Crystal record: CaAuGa3 (I4mm)

This crystal was modelled from CaAuZn3 (I4mm) by replacing Zn by Ga.

How was it computed?
Structure relaxed by PBEsol in a DFT program. Relaxed separately: the machine-learned potential PET-OMat-S.

Computing times, on virtual CPUs of a shared AMD EPYC server
Method | k-points | One run
PBEsol | 10×10×10 | 56 s on 1 CPU
r2SCAN | 10×10×10 | 44 s on 1 CPU
PET-OMat-S | n/a | under 1 s on 1 CPU
One run is the wall time to compute the 5-atom cell from scratch, at fixed geometry with those k-points, plus any analysis of its bands, orbitals and charges, which differs between methods.

The density of states is a broadened average over interpolated bands, and can be 20% or more from the value at the Fermi level itself.

Where are the atoms?
data_CaAuGa3
_symmetry_space_group_name_H-M 'I4mm'
_symmetry_Int_Tables_number 107
_cell_length_a 4.161
_cell_length_b 4.161
_cell_length_c 11.292
_cell_angle_alpha 90
_cell_angle_beta 90
_cell_angle_gamma 90
loop_
_atom_site_label
_atom_site_fract_x
_atom_site_fract_y
_atom_site_fract_z
Ca1 0 0 0.9986
Ga1 0 0 0.3881
Ga2 0 0.5 0.2497
Au1 0 0 0.6093

What is known of its stability?
At 0 K, PBEsol finds no imaginary vibration at the zone centre.

What does the calculation predict?
Property | PBEsol | PET-OMat-S
Formation energy (eV/atom) | −0.536 | −0.503
Volume per atom (Å³) | 19.55 | 20.56
Bulk modulus (GPa) | 70 | 57
Density of states at E_F (states/eV per atom) | 0.35 | n/a
Shear modulus (GPa) | 25 | 17
Debye temperature from elasticity (K) | 227 | 186
Highest phonon at Γ (cm⁻¹) | 221 | 207

It has no band gap in PBEsol.